Orthorhombic Ti2VIr2CoAl2 from first principles

Ti2VIr2CoAl2 was built from Ti2VIr2CoAl2 (P-4m2) by rearranging the Co and Ir atoms into a pattern of space group I222.

How was it computed?
We optimised the atoms and lattice with plane-wave r2SCAN in VASP, keeping the symmetry. For comparison we relaxed it with PBEsol (Quantum ESPRESSO) and the machine-learned potential PET-OMat-S.

Computing times, on virtual CPUs of a shared Intel Xeon server
Method | k-points | One run
r2SCAN (VASP) | 6×6×6 | not given
r2SCAN (GPAW) | 6×6×6 | 33 min on 8 CPUs
PBEsol (Quantum ESPRESSO) | 6×6×6 | not given
PET-OMat-S | n/a | under 1 s on 1 CPU
PBEsol+DMFT (w2dynamics) | 6×6×6 | not given
One run is the wall time to compute the 16-atom cell from scratch, at fixed geometry with those k-points, plus any analysis of its bands, orbitals and charges, which differs between methods. DMFT's k-points and times are for primitive cells, which can have fewer atoms, and one run covers its bands and all the iterations of its loop.

r2SCAN tends to overstate a metal's moments. The density of states is a broadened average over interpolated bands, and can be 20% or more from the value at the Fermi level itself. The spins were started parallel, and another order may lie lower.

Where are the atoms?
data_Ti2VIr2CoAl2
_symmetry_space_group_name_H-M 'I222'
_symmetry_Int_Tables_number 23
_cell_length_a 6.018
_cell_length_b 6.103
_cell_length_c 12.174
_cell_angle_alpha 90
_cell_angle_beta 90
_cell_angle_gamma 90
loop_
_atom_site_label
_atom_site_fract_x
_atom_site_fract_y
_atom_site_fract_z
Al1 0.2502 0.2581 0.1197
Ti1 0.2493 0.2408 0.3778
V1 0 0 0.2474
Co1 0 0.5 0
Ir1 0.5 0 0
Ir2 0.5 0 0.2481
Co2 0 0 0.5
Ir3 0 0 0

What does the calculation predict?
Property | r2SCAN | PBEsol | PET-OMat-S
Formation energy (eV/atom) | −0.856 | −0.689 | −0.727
Spin moment per atom (μB) | 0.50 | 0.38 | n/a
Volume per atom (Å³) | 13.97 | 13.61 | 14.07
Bulk modulus (GPa) | n/a | n/a | 182
Density of states within 0.4 eV of E_F (states/eV per atom) | 0.24 | 0.56 | n/a

It has no band gap in r2SCAN, and the states at the Fermi level are mainly Ti d, Ir d and V d. Dynamical mean-field theory (PBEsol+DMFT in w2dynamics; U = 7.3 eV and J = 0.88 eV on Co d; U = 3.7 eV and J = 0.57 eV on Ti d; U = 4.9 eV and J = 0.64 eV on V d) describes the paramagnet at 600 K. Such results depend on U and J. The paramagnet is a bad metal, in which d electrons of V and Co scatter too strongly to form quasiparticles, so it has no mass enhancement. It has unscreened d moments of up to 2.4 μB.

What is known of its stability?
At 0 K, PET-OMat-S finds no imaginary vibration in a supercell of 64 atoms. In r2SCAN another ordering, of space group P-4m2, lies 46 meV/atom lower.